Relaxed structures from a DFT study of S on O's site in YOF (R-3m)

They can include metastable forms and reference structures, such as a clean host or a free molecule. Learned potentials proposed many of the starting structures, and made any amorphous part.

A periodic cell (F22O21SY22, charge +5, atomic moments summing to 0.8 μB), relaxed in r2SCAN:
66
Lattice="7.5924 -6.5752 0 -7.5924 -2.1917 6.2998 -1.8981 -7.6711 -6.2998" pbc="T T T"
F -0.234 -8.57 -5.379
Y 3.414 -12.93 -4.961
Y 1.831 -9.735 -4.505
O 1.905 -14.142 -3.987
O 0.024 -10.981 -3.991
O 3.687 -11.012 -4.003
O 1.846 -7.537 -3.889
S -2.053 -7.472 -3.623
O -0.807 -6.962 -2.894
O -3.265 -7.05 -2.771
O -0.011 -13.155 -2.26
O -5.63 -9.851 -2.284
O 5.685 -9.851 -2.317
O -1.845 -9.772 -2.254
O 1.937 -9.832 -2.243
Y -5.748 -7.718 -1.794
Y -3.811 -10.972 -1.679
Y 0.078 -11.01 -1.725
Y 3.85 -10.833 -1.707
Y 5.779 -7.646 -1.729
Y -0.021 -4.221 -1.749
Y 2.108 -7.752 -1.609
F 2.214 -12.2 -1.012
Y -1.85 -7.949 -1.035
F 1.376 -5.769 -1.05
F -7.506 -8.748 -0.763
F -1.928 -5.674 -0.751
F -1.899 -12.008 -0.66
F -5.766 -11.97 -0.557
F 3.933 -8.754 -0.631
F -3.813 -8.72 -0.579
F 0.124 -8.648 -0.577
F 0.005 -2.215 -0.649
F 3.464 -4.481 0.457
F 0.155 -10.996 0.612
F -5.593 -7.535 0.593
F -0.019 -4.448 0.65
F -1.888 -14.325 0.702
F 2.017 -7.626 0.734
F -3.76 -4.369 0.661
F -3.822 -10.926 0.783
F 5.863 -7.507 0.827
F -1.869 -7.705 1.046
Y -7.306 -8.541 1.42
Y -1.899 -12.05 1.713
Y 0.023 -2.438 1.669
Y 3.866 -8.748 1.77
Y -1.924 -5.462 1.8
Y 1.821 -5.52 1.783
Y -5.637 -5.406 1.75
Y -3.766 -8.796 1.879
Y 0.108 -8.785 1.865
O -1.814 -9.908 2.312
O 1.99 -9.833 2.341
O -7.548 -6.585 2.319
O -3.819 -6.57 2.294
O -0.015 -6.568 2.343
O -1.854 -3.291 2.324
O -5.711 -5.436 4.02
O -1.947 -5.43 4.042
O -3.736 -8.769 4.083
O 0.058 -8.755 4.078
Y -3.832 -6.522 4.486
Y -0.025 -6.538 4.569
Y -5.646 -3.273 4.586
F -1.927 -7.603 5.499

A periodic cell (F44O43SY44), relaxed in r2SCAN:
132
Lattice="-1.8981 -1.0959 12.5995 -11.3886 2.1917 -6.2998 3.7962 -10.9587 -6.2998" pbc="T T T"
S -7.604 -8.762 -10.571
O -5.656 -7.643 -8.594
O -7.592 -4.398 -8.611
Y -7.6 -8.765 -7.966
Y -3.793 -8.765 -8.04
Y -5.685 -5.467 -8.038
F -1.925 -9.88 -7
F -7.599 -6.591 -6.989
F -3.778 -6.566 -6.98
F -9.478 -3.299 -7.005
F -9.326 0.986 -5.715
F -7.602 -8.773 -5.596
F -3.819 -8.769 -5.626
F -0.117 -8.703 -5.65
F -9.495 -5.503 -5.627
F -5.703 -5.483 -5.631
F -1.911 -5.458 -5.614
F -7.59 -2.21 -5.626
Y -5.715 -9.869 -4.56
Y -1.969 -9.859 -4.571
Y 1.644 -9.697 -4.598
Y -7.6 -6.589 -4.562
Y -3.814 -6.567 -4.575
Y -0.05 -6.518 -4.571
Y -9.473 -3.343 -4.573
Y -5.706 -3.289 -4.581
Y -7.596 -0.008 -4.588
O -5.703 -7.674 -4.02
O -1.929 -7.66 -4.01
O 1.835 -7.601 -4.011
O -7.596 -4.412 -4.023
O -3.809 -4.378 -4.021
O -9.481 -1.166 -4.031
O -5.696 -1.099 -4.023
O -5.706 -9.863 -2.29
O -1.917 -9.859 -2.299
O 1.847 -9.829 -2.29
O -7.601 -6.586 -2.291
O -3.817 -6.572 -2.304
O -0.031 -6.562 -2.294
O -9.495 -3.286 -2.315
O -5.727 -3.293 -2.328
O -1.915 -3.286 -2.292
O -11.397 -0.042 -2.296
O -7.619 0.008 -2.319
O -3.807 -0.002 -2.295
Y -5.695 -7.668 -1.758
Y -0.013 -4.384 -1.755
Y -5.714 -1.103 -1.754
Y -9.495 -7.672 -1.708
Y -1.919 -7.667 -1.743
Y 1.881 -7.655 -1.735
Y -7.604 -4.384 -1.743
Y -3.821 -4.378 -1.748
Y -9.5 -1.107 -1.746
Y -1.919 -1.104 -1.713
F -3.793 -8.777 -0.698
F -0.028 -8.756 -0.679
F -7.564 -8.749 -0.657
F -5.708 -5.455 -0.703
F -1.937 -5.489 -0.696
F -9.495 -5.393 -0.73
F -7.604 -2.186 -0.703
F -3.9 -2.23 -0.741
F 0.004 -2.246 -0.675
F -9.514 1.107 -0.691
F -5.597 -7.607 0.64
F -9.505 -7.463 0.599
F -0.011 -4.512 0.642
F -2.05 -1.265 0.583
F 0.001 -10.966 0.675
F -1.903 -7.681 0.683
F -7.592 -4.363 0.678
F -3.8 -4.385 0.677
F -9.5 -1.086 0.675
F -5.723 -1.093 0.679
Y -3.746 -8.773 1.729
Y 0.01 -8.786 1.738
Y -7.35 -8.614 1.692
Y -9.496 -5.459 1.719
Y -1.919 -5.537 1.738
Y -5.663 -5.426 1.729
Y -0.018 -2.479 1.684
Y -11.392 -2.182 1.731
Y -7.596 -2.191 1.722
Y -3.801 -2.189 1.719
O -1.884 -9.874 2.286
O 1.894 -9.874 2.295
O -5.63 -9.845 2.278
O -3.798 -6.584 2.3
O -0.002 -6.608 2.297
O -7.543 -6.512 2.281
O -1.926 -3.37 2.295
O -9.495 -3.273 2.284
O -5.689 -3.273 2.283
O -11.402 0 2.293
O -7.624 -0.001 2.291
O -3.868 0.02 2.273
O -3.783 -8.766 4.009
O -0.002 -8.786 4.021
O -5.677 -5.462 4.01
O -1.9 -5.496 4.014
O -11.392 -2.198 4.005
O -7.571 -2.202 3.98
O -3.784 -2.176 3.993
Y -9.483 -3.289 4.55
Y -1.907 -9.867 4.552
Y -3.794 -6.574 4.571
Y 0.001 -6.58 4.567
Y -5.686 -3.277 4.559
Y -1.901 -3.299 4.569
Y -11.39 -0.011 4.586
Y -7.6 -0.01 4.563
Y -3.812 0.009 4.565
F -1.899 -7.657 5.616
F -7.591 -4.382 5.599
F -3.791 -4.369 5.616
F -0.003 -4.396 5.619
F -9.414 -1.147 5.557
F -5.693 -1.096 5.607
F -1.888 -1.082 5.611
F -0.053 -10.963 5.657
F -0.013 -6.56 6.991
F -5.697 -3.284 6.976
F -1.904 -3.274 6.983
F -7.582 -0.003 6.977
Y -3.814 -4.365 8.033
Y -5.699 -1.106 8.03
Y -1.911 -1.102 8.053
O -1.915 -5.452 8.586
O -3.804 -2.188 8.592
O -1.909 -1.102 10.338

A periodic cell (F44O43SY44, charge +2), relaxed in r2SCAN:
132
Lattice="-1.8981 -1.0959 12.5995 -11.3886 2.1917 -6.2998 3.7962 -10.9587 -6.2998" pbc="T T T"
S -7.601 -8.898 -10.372
O -7.589 -4.384 -8.607
O -5.678 -7.59 -8.545
Y -3.791 -8.76 -8.042
Y -5.666 -5.393 -8.009
Y -7.596 -8.491 -7.741
F -1.92 -9.87 -6.996
F -3.777 -6.567 -6.974
F -9.471 -3.28 -7.007
F -7.597 -6.438 -6.895
F -3.883 -8.805 -5.673
F -9.429 0.852 -5.714
F -0.094 -8.717 -5.643
F -9.513 -5.484 -5.596
F -5.688 -5.446 -5.6
F -1.919 -5.432 -5.628
F -7.638 -2.192 -5.572
F -7.604 -8.696 -5.528
Y -1.961 -9.855 -4.582
Y 1.666 -9.65 -4.58
Y -3.826 -6.553 -4.568
Y -0.079 -6.506 -4.604
Y -5.703 -3.285 -4.553
Y -7.598 -0.014 -4.584
Y -5.698 -9.866 -4.544
Y -7.596 -6.558 -4.481
Y -9.469 -3.369 -4.522
O 1.842 -7.533 -4.063
O -5.7 -7.665 -4
O -1.943 -7.658 -4.037
O -7.595 -4.402 -3.969
O -3.808 -4.373 -4.005
O -5.695 -1.093 -4.015
O -9.569 -1.192 -3.943
O -11.395 0.805 -2.938
O -5.697 -9.86 -2.289
O -1.895 -9.856 -2.31
O 1.878 -9.755 -2.262
O -3.816 -6.574 -2.298
O -0.042 -6.569 -2.323
O -5.718 -3.292 -2.3
O -1.918 -3.291 -2.305
O -7.586 0.018 -2.318
O -3.796 0.004 -2.301
O -7.591 -6.599 -2.231
O -9.48 -3.343 -2.213
Y -0.022 -4.405 -1.813
Y -0.013 -10.915 -1.741
Y -9.495 -7.702 -1.691
Y -5.672 -7.676 -1.735
Y -1.924 -7.662 -1.745
Y 1.861 -7.576 -1.728
Y -7.569 -4.41 -1.688
Y -3.807 -4.383 -1.737
Y -9.345 -1.154 -1.714
Y -5.671 -1.097 -1.747
Y -1.925 -1.106 -1.743
F 0.003 -2.271 -0.795
F -3.787 -8.782 -0.69
F -0.031 -8.736 -0.673
F -5.674 -5.452 -0.66
F -1.937 -5.498 -0.7
F -7.568 -2.165 -0.704
F -3.87 -2.211 -0.729
F -9.681 1.013 -0.744
F -7.562 -8.796 -0.605
F -9.509 -5.572 -0.61
F 0.086 -10.979 0.631
F -0.005 -4.583 0.59
F -1.954 -1.336 0.575
F -1.908 -7.677 0.699
F -5.608 -7.611 0.67
F -3.747 -4.355 0.718
F -7.59 -4.34 0.68
F -9.477 -1.129 0.683
F -5.689 -1.081 0.698
F -9.49 -7.795 0.835
Y -0.002 -2.552 1.417
Y -3.746 -8.78 1.724
Y 0.018 -8.791 1.738
Y -7.362 -8.579 1.728
Y -9.475 -5.432 1.739
Y -5.641 -5.405 1.741
Y -11.385 -2.154 1.742
Y -7.583 -2.182 1.743
Y -3.782 -2.168 1.717
Y -1.917 -5.554 1.759
O -1.872 -9.88 2.27
O 1.897 -9.869 2.338
O -5.676 -9.847 2.274
O -3.798 -6.585 2.315
O -0.004 -6.609 2.323
O -7.535 -6.484 2.288
O -9.488 -3.279 2.296
O -5.67 -3.257 2.289
O -11.392 0.02 2.28
O -7.612 0.009 2.295
O -3.816 0.04 2.269
O -1.828 -3.368 2.351
O -3.796 -8.785 3.997
O -0.002 -8.8 4.034
O -5.673 -5.439 4.026
O -11.385 -2.191 3.977
O -7.575 -2.186 3.99
O -3.806 -2.143 3.991
O -1.91 -5.508 4.064
Y -1.909 -9.877 4.546
Y -3.809 -6.596 4.58
Y -0.008 -6.626 4.566
Y -9.489 -3.274 4.558
Y -5.711 -3.251 4.567
Y -2.043 -3.328 4.581
Y -11.368 -0.007 4.563
Y -7.588 0.001 4.57
F -0.002 -3.888 5.317
F -1.9 -7.684 5.624
F -7.613 -4.345 5.62
F -3.811 -4.341 5.598
F -1.719 -1.157 5.556
F -9.42 -1.131 5.57
F -5.687 -1.067 5.62
F -0.033 -10.982 5.688
F 0 -6.361 6.864
F -5.7 -3.28 6.977
F -1.914 -3.302 6.98
F -7.605 -0.003 6.998
Y -3.826 -4.364 8.033
Y -5.702 -1.107 8.019
Y -1.913 -1.106 8.069
O -1.912 -5.457 8.565
O -3.804 -2.181 8.584
O -1.9 -1.11 10.341

A periodic cell (F44O43SY44, charge +4), relaxed in r2SCAN:
132
Lattice="-1.8981 -1.0959 12.5995 -11.3886 2.1917 -6.2998 3.7962 -10.9587 -6.2998" pbc="T T T"
S -7.696 -8.453 -9.898
O -6.382 -7.962 -9.114
O -7.608 -4.355 -8.635
Y -3.631 -8.87 -8.027
Y -5.726 -5.336 -8.042
Y -7.581 -9.12 -7.464
F -4.213 -6.826 -7.331
F -1.894 -9.896 -7.022
F -7.541 -6.755 -7.014
F -9.479 -3.289 -7.005
F -0.15 -8.663 -5.722
F -2.045 -5.588 -5.75
F -9.44 -5.48 -5.673
F -5.679 -5.462 -5.661
F -3.724 -8.735 -5.616
F -7.584 -2.171 -5.629
F -7.589 -8.832 -5.363
F -9.792 1.312 -5.387
Y 1.597 -9.649 -4.899
Y -3.804 -6.568 -4.564
Y -7.569 -6.536 -4.553
Y -0.058 -6.51 -4.595
Y -9.454 -3.317 -4.576
Y -5.686 -3.269 -4.561
Y -5.664 -9.893 -4.464
Y -1.966 -9.846 -4.539
Y -7.592 -0.009 -4.546
O -5.671 -7.667 -4.03
O -1.893 -7.658 -3.99
O 1.835 -7.685 -4.018
O -7.561 -4.376 -4.014
O -3.797 -4.378 -4.019
O -9.489 -1.117 -4.015
O -5.716 -1.082 -4.007
O 2.445 -10.124 -2.704
O -5.699 -9.863 -2.265
O -1.936 -9.868 -2.26
O -7.568 -6.557 -2.308
O -3.776 -6.557 -2.32
O 0.013 -6.547 -2.289
O -9.46 -3.303 -2.308
O -5.663 -3.266 -2.281
O -1.905 -3.274 -2.291
O -7.593 -0.031 -2.297
O -3.802 0.007 -2.307
O -11.375 -0.082 -2.165
Y -1.899 -7.651 -1.759
Y -9.476 -7.623 -1.791
Y -5.652 -7.635 -1.799
Y 1.913 -7.54 -1.758
Y -0.028 -4.364 -1.756
Y -7.558 -4.38 -1.729
Y -3.784 -4.373 -1.736
Y -9.444 -1.193 -1.718
Y -5.666 -1.112 -1.725
Y -1.916 -1.108 -1.738
F 0.32 -8.947 -0.936
F -7.543 -8.747 -0.779
F -3.785 -8.746 -0.691
F -9.485 -5.455 -0.709
F -5.675 -5.451 -0.7
F -1.912 -5.479 -0.688
F -7.581 -2.198 -0.653
F -0.002 -2.211 -0.639
F -3.718 -2.119 -0.613
F -9.374 1.22 -0.643
F -1.774 -7.726 0.596
F -9.477 -7.636 0.588
F -5.589 -7.583 0.593
F -0.048 -10.951 0.691
F -7.583 -4.397 0.705
F 0.008 -4.41 0.675
F -3.795 -4.334 0.696
F -5.674 -1.068 0.716
F -9.522 -1.029 0.657
F -1.73 -0.931 0.844
Y -7.34 -8.56 1.411
Y -3.742 -8.754 1.694
Y 0.037 -8.765 1.711
Y -1.882 -5.507 1.698
Y -9.493 -5.44 1.685
Y -5.647 -5.4 1.723
Y -0.004 -2.389 1.736
Y -11.408 -2.19 1.715
Y -7.595 -2.181 1.747
Y -3.792 -2.169 1.749
O -3.774 -6.581 2.243
O 1.911 -9.852 2.264
O -5.715 -9.766 2.309
O -1.895 -9.847 2.252
O -7.54 -6.578 2.298
O 0.026 -6.576 2.267
O -9.494 -3.266 2.272
O -1.901 -3.303 2.296
O -5.692 -3.248 2.312
O -11.412 -0.019 2.33
O -7.597 -0.005 2.322
O -3.793 0.111 2.323
O -3.774 -8.76 3.998
O 0.013 -8.76 3.96
O -5.689 -5.462 4.015
O -1.906 -5.492 3.969
O -11.423 -2.202 3.992
O -7.631 -2.168 4.046
O -3.799 -2.197 4.011
Y -1.89 -9.833 4.47
Y -3.776 -6.569 4.514
Y 0.01 -6.582 4.544
Y -11.431 -0.016 4.547
Y -1.936 -3.374 4.582
Y -5.719 -3.283 4.579
Y -9.522 -3.236 4.558
Y -3.944 -0.079 4.588
Y -7.626 0.01 4.612
F -0.061 -10.914 5.528
F -1.872 -7.627 5.578
F -0.005 -4.46 5.624
F -7.621 -4.385 5.578
F -3.789 -4.4 5.62
F -5.713 -1.096 5.609
F -9.648 -1.027 5.701
F -1.987 -0.999 5.665
F 0.004 -6.608 7.016
F -5.718 -3.277 6.966
F -1.892 -3.227 6.956
F -7.637 0.005 6.996
Y -3.838 -4.365 8.018
Y -5.716 -1.097 8.04
Y -1.963 -1.114 8.126
O -1.96 -5.464 8.538
O -3.827 -2.202 8.607
O -1.93 -1.083 10.345

A periodic cell (F44O43SY44, charge -2), relaxed in r2SCAN:
132
Lattice="-1.8981 -1.0959 12.5995 -11.3886 2.1917 -6.2998 3.7962 -10.9587 -6.2998" pbc="T T T"
S -7.505 -8.701 -10.625
O -7.602 -4.379 -8.596
O -5.756 -7.687 -8.476
Y -3.778 -8.657 -8.098
Y -5.591 -5.491 -8.091
Y -7.607 -8.765 -7.991
F -1.911 -9.878 -6.989
F -7.648 -6.576 -6.961
F -9.49 -3.289 -7.002
F -3.763 -6.548 -6.905
F -9.385 0.788 -5.765
F -7.604 -8.769 -5.593
F -3.817 -8.753 -5.625
F -0.096 -8.699 -5.646
F -9.507 -5.479 -5.613
F -5.704 -5.475 -5.631
F -1.904 -5.439 -5.607
F -7.604 -2.225 -5.628
Y -5.703 -9.862 -4.577
Y -1.964 -9.846 -4.585
Y 1.684 -9.707 -4.608
Y -7.6 -6.577 -4.577
Y -3.812 -6.556 -4.567
Y -0.055 -6.508 -4.573
Y -9.469 -3.336 -4.555
Y -5.699 -3.292 -4.587
Y -7.593 -0.04 -4.587
O -5.703 -7.665 -4.026
O -1.928 -7.649 -4.009
O 1.803 -7.595 -3.993
O -7.589 -4.406 -4.014
O -3.81 -4.37 -4.022
O -9.486 -1.179 -4
O -5.683 -1.11 -4.034
O -5.709 -9.852 -2.291
O -1.906 -9.842 -2.306
O 1.854 -9.827 -2.309
O -7.599 -6.582 -2.29
O -3.814 -6.56 -2.295
O -0.04 -6.548 -2.285
O -9.488 -3.276 -2.3
O -5.725 -3.277 -2.327
O -1.928 -3.284 -2.309
O -11.394 -0.033 -2.302
O -7.609 0.008 -2.312
O -3.813 -0.008 -2.31
Y -0.004 -10.933 -1.753
Y -5.698 -7.661 -1.758
Y -0.017 -4.375 -1.757
Y -5.726 -1.076 -1.759
Y -9.484 -7.663 -1.696
Y -1.917 -7.66 -1.727
Y 1.901 -7.644 -1.736
Y -7.598 -4.373 -1.725
Y -3.831 -4.367 -1.736
Y -9.483 -1.078 -1.74
Y -1.922 -1.099 -1.722
F -3.784 -8.775 -0.713
F -0.01 -8.752 -0.686
F -1.925 -5.462 -0.695
F -9.482 -5.362 -0.735
F -5.715 -5.435 -0.713
F -7.598 -2.166 -0.703
F -3.884 -2.211 -0.744
F -0.065 -2.242 -0.701
F -9.52 1.075 -0.663
F -7.553 -8.744 -0.604
F -5.555 -7.572 0.563
F -9.689 -7.409 0.556
F 0.02 -4.474 0.639
F -2.058 -1.193 0.598
F 0.009 -10.951 0.672
F -1.881 -7.67 0.669
F -3.798 -4.359 0.66
F -7.598 -4.313 0.663
F -9.489 -1.093 0.693
F -5.72 -1.084 0.673
Y 0 -8.772 1.742
Y -1.875 -5.496 1.738
Y -9.534 -5.432 1.725
Y 0.014 -2.423 1.687
Y -11.389 -2.163 1.74
Y -7.577 -2.196 1.726
Y -3.803 -2.186 1.713
Y -3.819 -8.706 1.795
Y -7.201 -8.516 1.829
Y -5.651 -5.503 1.8
O -5.617 -9.978 2.217
O -7.657 -6.413 2.23
O -1.87 -9.861 2.285
O 1.898 -9.864 2.289
O 0.016 -6.594 2.304
O -3.682 -6.503 2.26
O -5.68 -3.256 2.281
O -1.914 -3.329 2.278
O -9.5 -3.244 2.295
O -11.393 0.013 2.292
O -7.614 0.014 2.288
O -3.871 0.035 2.265
O 0.021 -8.767 4.024
O -1.88 -5.468 4.022
O -11.397 -2.184 4.016
O -7.571 -2.182 3.979
O -3.763 -2.152 3.985
O -3.678 -8.804 4.058
O -5.662 -5.333 4.068
Y -1.872 -9.871 4.548
Y -3.867 -6.608 4.506
Y -0.009 -6.563 4.574
Y -9.474 -3.295 4.553
Y -1.9 -3.296 4.561
Y -5.672 -3.228 4.555
Y -11.389 0.004 4.598
Y -7.593 0.011 4.568
F -9.382 -1.141 5.548
F -0.061 -10.984 5.623
F -1.879 -7.64 5.632
F 0.01 -4.369 5.632
F -7.593 -4.349 5.616
F -3.767 -4.339 5.631
F -5.671 -1.069 5.601
F -1.9 -1.08 5.627
F -0.022 -6.531 6.992
F -5.688 -3.265 6.979
F -1.889 -3.261 6.992
F -7.546 -0.009 6.958
Y -3.814 -4.356 8.017
Y -5.704 -1.075 8.026
Y -1.906 -1.089 8.054
O -1.911 -5.437 8.59
O -3.796 -2.176 8.589
O -1.898 -1.091 10.337

A periodic cell (F44O43SY44, charge -4), relaxed in r2SCAN:
132
Lattice="-1.8981 -1.0959 12.5995 -11.3886 2.1917 -6.2998 3.7962 -10.9587 -6.2998" pbc="T T T"
S -7.499 -8.813 -10.628
O -7.579 -4.402 -8.591
O -5.739 -7.703 -8.482
Y -3.768 -8.695 -8.079
Y -5.564 -5.514 -8.096
Y -7.594 -8.763 -7.981
F -1.882 -9.89 -6.951
F -9.451 -3.305 -7.003
F -7.614 -6.575 -6.943
F -3.771 -6.579 -6.877
F -9.266 0.893 -5.765
F -7.58 -8.783 -5.578
F -3.778 -8.762 -5.584
F -0.069 -8.734 -5.609
F -9.484 -5.503 -5.611
F -5.681 -5.49 -5.612
F -1.894 -5.467 -5.582
F -7.549 -2.246 -5.631
Y -1.94 -9.853 -4.552
Y 1.722 -9.749 -4.584
Y -7.593 -6.577 -4.565
Y -0.024 -6.533 -4.566
Y -5.706 -3.312 -4.568
Y -7.535 -0.03 -4.574
Y -3.794 -6.57 -4.542
Y -9.544 -3.306 -4.468
O -5.683 -7.682 -4.013
O -1.902 -7.659 -3.981
O 1.831 -7.616 -3.979
O -7.571 -4.427 -4.001
O -3.789 -4.385 -4.002
O -9.323 -1.14 -4.025
O -5.649 -1.128 -4.004
O -5.697 -9.874 -2.274
O -1.9 -9.854 -2.274
O 1.87 -9.836 -2.288
O -7.584 -6.612 -2.282
O -3.798 -6.582 -2.278
O -0.015 -6.564 -2.265
O -5.7 -3.298 -2.31
O -1.906 -3.291 -2.285
O -7.575 0.003 -2.284
O -3.789 -0.019 -2.278
O -9.365 -3.347 -2.225
O -11.376 0.06 -2.178
Y -9.536 -1.153 -1.772
Y -9.486 -7.662 -1.681
Y -5.688 -7.686 -1.749
Y -1.896 -7.672 -1.693
Y 1.923 -7.655 -1.712
Y -7.555 -4.411 -1.708
Y -3.808 -4.383 -1.707
Y -0.001 -4.386 -1.74
Y -5.722 -1.087 -1.734
Y -1.902 -1.11 -1.685
F -3.783 -8.791 -0.703
F 0.008 -8.781 -0.675
F -5.692 -5.479 -0.695
F -1.917 -5.481 -0.69
F -9.472 -5.413 -0.707
F -7.556 -2.175 -0.666
F -3.887 -2.238 -0.739
F -7.549 -8.738 -0.611
F -0.043 -2.252 -0.635
F -9.461 1.086 -0.624
F -5.556 -7.609 0.579
F -9.637 -7.462 0.6
F 0.042 -4.524 0.576
F -2.151 -1.106 0.582
F 0.002 -10.985 0.697
F -1.875 -7.706 0.667
F -3.817 -4.377 0.655
F -7.587 -4.335 0.677
F -9.475 -1.108 0.719
F -5.709 -1.081 0.702
Y -9.515 -5.454 1.725
Y -7.568 -2.216 1.738
Y -3.82 -2.186 1.732
Y -9.484 1.077 1.727
Y 0.012 -8.828 1.756
Y -3.802 -8.695 1.823
Y -7.219 -8.565 1.836
Y -5.616 -5.541 1.819
Y -1.773 -5.469 1.826
Y 0.039 -2.597 1.837
Y -11.37 -2.18 1.769
O -5.582 -9.972 2.25
O -7.644 -6.441 2.23
O -2.016 -3.285 2.25
O -1.875 -9.888 2.311
O 1.923 -9.898 2.301
O 0.024 -6.738 2.282
O -3.65 -6.513 2.273
O -9.482 -3.265 2.319
O -5.685 -3.28 2.297
O -11.376 -0.001 2.312
O -7.598 0 2.309
O -3.863 0.038 2.312
O 0.037 -8.794 4.034
O -11.384 -2.194 4.043
O -7.549 -2.2 3.996
O -3.761 -2.164 4.011
O -3.671 -8.827 4.086
O -1.985 -5.564 4.108
O -5.648 -5.349 4.082
Y -3.876 -6.642 4.532
Y 0.009 -6.473 4.527
Y -1.802 -3.379 4.521
Y -1.846 -9.869 4.576
Y -9.451 -3.323 4.582
Y -5.642 -3.245 4.574
Y -11.385 -0.007 4.632
Y -7.577 -0.01 4.582
Y -3.778 -0.008 4.572
F -9.353 -1.175 5.547
F -0.027 -10.965 5.633
F -7.566 -4.38 5.622
F -5.664 -1.088 5.624
F -1.854 -7.689 5.677
F 0.026 -4.397 5.724
F -3.772 -4.342 5.676
F -1.909 -1.064 5.67
F -0.002 -6.547 7.021
F -5.684 -3.277 7.004
F -1.869 -3.277 7.02
F -7.522 -0.022 6.961
Y -3.799 -4.368 8.026
Y -5.688 -1.095 8.059
Y -1.887 -1.114 8.06
O -1.899 -5.458 8.602
O -3.782 -2.194 8.608
O -1.887 -1.112 10.356

A periodic cell (F44O43SY44, charge -3, atomic moments summing to 0.6 μB), relaxed in r2SCAN:
132
Lattice="-1.8981 -1.0959 12.5995 -11.3886 2.1917 -6.2998 3.7962 -10.9587 -6.2998" pbc="T T T"
S -7.571 -8.67 -10.648
O -7.599 -4.367 -8.589
O -5.762 -7.686 -8.488
Y -3.785 -8.651 -8.099
Y -5.612 -5.485 -8.09
Y -7.613 -8.764 -8.004
F -1.923 -9.882 -6.997
F -7.633 -6.556 -6.954
F -9.496 -3.279 -6.998
F -3.781 -6.543 -6.907
F -9.397 0.823 -5.758
F -0.122 -8.674 -5.706
F -7.613 -8.761 -5.6
F -3.834 -8.752 -5.636
F -9.518 -5.473 -5.615
F -5.718 -5.456 -5.629
F -1.917 -5.432 -5.609
F -7.613 -2.217 -5.628
Y -5.702 -9.86 -4.582
Y -1.925 -9.812 -4.553
Y -7.618 -6.572 -4.585
Y -3.843 -6.54 -4.568
Y -9.484 -3.326 -4.564
Y -5.711 -3.281 -4.587
Y -7.606 -0.034 -4.59
Y 1.593 -9.632 -4.534
Y -0.072 -6.554 -4.535
O -5.725 -7.662 -4.029
O -2.008 -7.607 -4.028
O 1.87 -7.51 -4.01
O -7.605 -4.399 -4.02
O -3.822 -4.355 -4.019
O -9.499 -1.166 -4.012
O -5.694 -1.1 -4.037
O -1.975 -9.875 -2.28
O -5.725 -9.845 -2.296
O 1.903 -9.846 -2.252
O -7.612 -6.576 -2.293
O -3.831 -6.553 -2.291
O -0.053 -6.486 -2.256
O -9.505 -3.266 -2.312
O -5.739 -3.274 -2.331
O -1.941 -3.272 -2.306
O -11.405 -0.025 -2.316
O -7.623 0.012 -2.318
O -3.819 -0.006 -2.317
Y -0.018 -10.882 -1.79
Y -5.703 -7.653 -1.761
Y -1.889 -7.683 -1.76
Y 1.855 -7.648 -1.761
Y -0.025 -4.353 -1.76
Y -9.499 -1.072 -1.751
Y -5.738 -1.07 -1.757
Y -9.495 -7.661 -1.691
Y -7.611 -4.365 -1.734
Y -3.838 -4.371 -1.736
Y -1.931 -1.089 -1.719
F -3.912 -2.21 -0.756
F -3.807 -8.764 -0.708
F -1.94 -5.454 -0.691
F -5.732 -5.431 -0.716
F -9.491 -5.336 -0.748
F -7.619 -2.164 -0.716
F -0.04 -2.226 -0.723
F -9.53 1.073 -0.667
F -7.561 -8.745 -0.613
F -0.025 -8.747 -0.65
F -9.658 -7.379 0.536
F -5.582 -7.568 0.566
F 0.008 -4.457 0.638
F -2.034 -1.305 0.565
F 0.001 -10.948 0.668
F -1.896 -7.667 0.668
F -3.814 -4.369 0.655
F -7.598 -4.304 0.655
F -9.5 -1.088 0.683
F -5.746 -1.092 0.659
Y -0.013 -8.77 1.741
Y -1.883 -5.498 1.732
Y -9.521 -5.408 1.716
Y -0.01 -2.395 1.679
Y -11.4 -2.167 1.735
Y -7.579 -2.178 1.725
Y -3.81 -2.207 1.709
Y -3.836 -8.699 1.79
Y -7.235 -8.526 1.827
Y -5.662 -5.507 1.808
O -5.632 -9.975 2.212
O -7.659 -6.413 2.234
O -3.878 -0.052 2.224
O -1.881 -9.859 2.278
O 1.885 -9.859 2.282
O 0.005 -6.592 2.301
O -3.691 -6.5 2.262
O -5.697 -3.262 2.285
O -1.918 -3.342 2.287
O -9.501 -3.226 2.291
O -11.404 0.019 2.282
O -7.623 0.021 2.283
O 0.012 -8.766 4.027
O -1.893 -5.467 4.022
O -11.395 -2.177 4.007
O -7.582 -2.181 3.981
O -3.774 -2.155 3.989
O -3.685 -8.804 4.057
O -5.673 -5.332 4.075
Y -1.879 -9.873 4.543
Y -3.875 -6.608 4.513
Y -9.483 -3.3 4.549
Y -0.026 -6.557 4.579
Y -1.916 -3.286 4.557
Y -5.677 -3.219 4.556
Y -11.401 0.01 4.587
Y -7.619 0.007 4.566
F -1.887 -7.624 5.628
F -7.598 -4.337 5.625
F -3.777 -4.336 5.633
F -0.001 -4.35 5.618
F -9.408 -1.138 5.555
F -5.682 -1.074 5.608
F -1.904 -1.095 5.632
F -0.079 -10.992 5.651
F -0.022 -6.501 6.972
F -5.695 -3.264 6.983
F -1.899 -3.266 6.993
F -7.56 -0.003 6.958
Y -3.816 -4.36 8.018
Y -5.708 -1.073 8.016
Y -1.916 -1.085 8.041
O -1.921 -5.433 8.589
O -3.801 -2.172 8.583
O -1.911 -1.079 10.33
